Relaxed structures: Ge

Films of Ge with (10-11) faces were cut to different thicknesses. Hydrogen caps every broken bond. The in-plane lattice was held at the bulk's, and all atoms relaxed.

Ge (P63/mmc), relaxed in PBEsol (GPAW):
{"group": "P6_3/mmc", "cell": {"a": 4.016, "c": 13.159}, "sites": [["Ge", "4e", 0, 0, 0.0932], ["Ge", "4f", "1/3", "2/3", 0.1559]]}

The (10-11) surface of Ge (P63/mmc), 4.2 Å film, hydrogen-capped, relaxed in PBEsol (GPAW):
20
Lattice="4.0164 0 0 -2.0082 13.611 0 0 0 18.6789" pbc="T T F"
H 0.777 2.435 6.52
H 3.239 2.435 6.52
H 0 12.482 6.684
H 2.008 5.963 7.248
Ge 2.008 2.097 7.399
H 0 9.438 7.501
Ge 0 13.347 7.987
Ge 2.008 5.849 8.807
Ge 0 9.322 9.057
Ge 2.008 12.809 9.273
Ge 2.008 3.469 9.406
Ge 0 6.956 9.622
Ge 2.008 10.429 9.872
Ge 0 2.931 10.692
H 0 6.84 11.178
Ge 0 0.569 11.28
H 2.008 10.315 11.431
H 0 3.796 11.995
H 1.231 0.232 12.159
H 2.785 0.232 12.159

The (10-11) surface of Ge (P63/mmc), 4.2 Å film, hydrogen-capped, relaxed in r2SCAN (GPAW):
20
Lattice="4.0068 0 0 -2.0034 13.5991 0 0 0 18.6789" pbc="T T F"
H 0.801 2.534 6.575
H 3.205 2.534 6.575
H 0 12.57 6.605
H 2.003 5.938 7.349
Ge 2.003 2.157 7.439
H 0 9.342 7.458
Ge 0 13.377 7.927
Ge 2.003 5.838 8.894
Ge 0 9.298 9.002
Ge 2.003 12.802 9.194
Ge 2.003 3.462 9.484
Ge 0 6.966 9.676
Ge 2.003 10.425 9.785
Ge 0 2.887 10.752
Ge 0 0.508 11.24
H 0 6.921 11.221
H 2.003 10.326 11.329
H 1.202 0.13 12.104
H 2.805 0.13 12.104
H 0 3.693 12.074

The (10-11) surface of Ge (P63/mmc), 7.6 Å film, hydrogen-capped, relaxed in PBEsol (GPAW):
28
Lattice="4.0164 0 0 -2.0082 13.611 0 0 0 22.0424" pbc="T T F"
H 0.775 2.418 6.518
H 3.241 2.418 6.518
H 0 12.461 6.715
H 2.008 5.99 7.245
Ge 2.008 2.086 7.4
H 0 9.439 7.51
Ge 0 13.34 8.012
Ge 2.008 5.862 8.807
Ge 0 9.326 9.072
Ge 2.008 12.813 9.305
Ge 2.008 3.473 9.402
Ge 0 6.956 9.674
Ge 2.008 10.424 9.936
Ge 0 2.967 10.72
Ge 0 0.589 11.323
Ge 0 6.743 12.107
Ge 2.008 10.211 12.369
Ge 2.008 0.083 12.64
Ge 0 4.354 12.738
Ge 2.008 7.841 12.97
Ge 0 11.305 13.235
Ge 2.008 3.827 14.031
H 2.008 7.728 14.533
Ge 2.008 1.47 14.643
H 0 11.177 14.797
H 2.008 4.705 15.327
H 0.775 1.138 15.524
H 3.241 1.138 15.524

The (10-11) surface of Ge (P63/mmc), 7.6 Å film, hydrogen-capped, relaxed in r2SCAN (GPAW):
28
Lattice="4.0068 0 0 -2.0034 13.5991 0 0 0 22.0424" pbc="T T F"
H 0.8 2.428 6.524
H 3.207 2.428 6.524
H 0 12.474 6.718
H 2.003 5.987 7.268
Ge 2.003 2.092 7.405
H 0 9.414 7.524
Ge 0 13.336 8.006
Ge 2.003 5.858 8.813
Ge 0 9.315 9.072
Ge 2.003 12.805 9.299
Ge 2.003 3.473 9.406
Ge 0 6.95 9.682
Ge 2.003 10.418 9.929
Ge 0 2.965 10.724
Ge 0 0.588 11.319
Ge 0 6.734 12.113
Ge 2.003 10.201 12.361
Ge 2.003 0.079 12.637
Ge 0 4.347 12.744
Ge 2.003 7.837 12.971
Ge 0 11.294 13.229
Ge 2.003 3.816 14.036
H 2.003 7.738 14.518
Ge 2.003 1.461 14.637
H 0 11.164 14.774
H 2.003 4.678 15.325
H 0.799 1.125 15.518
H 3.207 1.125 15.518

The (10-11) surface of Ge (P63/mmc), 10.9 Å film, hydrogen-capped, relaxed in PBEsol (GPAW):
36
Lattice="4.0164 0 0 -2.0082 13.611 0 0 0 25.4059" pbc="T T F"
H 0.775 2.42 6.524
H 3.242 2.42 6.524
H 0 12.462 6.725
H 2.008 5.988 7.251
Ge 2.008 2.087 7.405
H 0 9.445 7.516
Ge 0 13.342 8.021
Ge 2.008 5.862 8.813
Ge 0 9.329 9.079
Ge 2.008 12.817 9.315
Ge 2.008 3.474 9.41
Ge 0 6.959 9.678
Ge 2.008 10.426 9.945
Ge 0 2.968 10.728
Ge 0 0.591 11.337
Ge 0 6.753 12.116
Ge 2.008 10.215 12.386
Ge 2.008 0.087 12.656
Ge 0 4.358 12.75
Ge 2.008 7.841 13.02
Ge 0 11.303 13.29
Ge 2.008 3.854 14.069
Ge 2.008 1.477 14.678
Ge 2.008 7.629 15.461
Ge 0 11.097 15.728
Ge 0 0.971 15.996
Ge 2.008 5.239 16.091
Ge 0 8.727 16.327
Ge 2.008 12.194 16.592
Ge 0 4.713 17.385
H 0 8.611 17.89
Ge 0 2.357 18.001
H 2.008 12.068 18.155
H 0 5.594 18.681
H 1.233 2.025 18.882
H 2.783 2.025 18.882
